Crystal record: WZr2S4Se2 (P-6m2)

This crystal was derived from WMo2S4Se2 (P-6m2) by replacing Mo by Zr.

Method
The geometry is from r2SCAN+D3(BJ) (VASP, 450 eV cutoff) under symmetry constraints. Values from rev-vdW-DF2 (VASP) follow a separate relaxation.

Computing times, on virtual CPUs of a shared Intel Xeon server
Method | k-points | One run
r2SCAN+D3(BJ) (VASP) | 11×11×2 | not given
r2SCAN+D3(BJ) (GPAW) | 11×11×2 | 3.8 min on 4 CPUs
rev-vdW-DF2 (VASP) | 11×11×2 | not given
HSE06+D3(BJ) (VASP) | 6×6×1 | not given
One run is the wall time to compute the 9-atom cell from scratch, at fixed geometry with those k-points, plus any analysis of its bands, orbitals and charges, which differs between methods.

A machine-learned potential finds that this structure, once disturbed, distorts and gains at least 11 meV per atom. The formation energy's elemental references include the S8 molecule. The density of states is a broadened average over interpolated bands, and can be 20% or more from the value at the Fermi level itself.

Structure
The crystal is hexagonal (P-6m2). Its primitive cell in JSON:
{"lattice_angstrom": [[3.4726, 0.0, 0.0], [-1.7363, 3.0073, 0.0], [0.0, 0.0, 19.2137]], "species": ["S", "S", "S", "S", "Se", "Se", "Zr", "Zr", "W"], "fractional": [[0.0, 0.0, 0.2437], [0.0, 0.0, 0.7563], [0.0, 0.0, 0.4089], [0.0, 0.0, 0.5911], [0.3333, 0.6667, 0.0835], [0.3333, 0.6667, 0.9165], [0.3333, 0.6667, 0.3267], [0.3333, 0.6667, 0.6733], [0.0, 0.0, 0.0]]}

Properties
Formation energy (eV/atom): r2SCAN+D3(BJ) gives −1.266, rev-vdW-DF2 gives −1.164
Volume per atom (Å³): r2SCAN+D3(BJ) gives 22.29, rev-vdW-DF2 gives 22.09
Density of states at E_F (states/eV per atom): r2SCAN+D3(BJ) gives 0.38, rev-vdW-DF2 gives 0.37

It has no band gap in r2SCAN+D3(BJ), and the states at the Fermi level are mainly Zr d. The tight-binding model GFN1-xTB disagrees on the density of states at E_F, giving 0.90 states/eV per atom.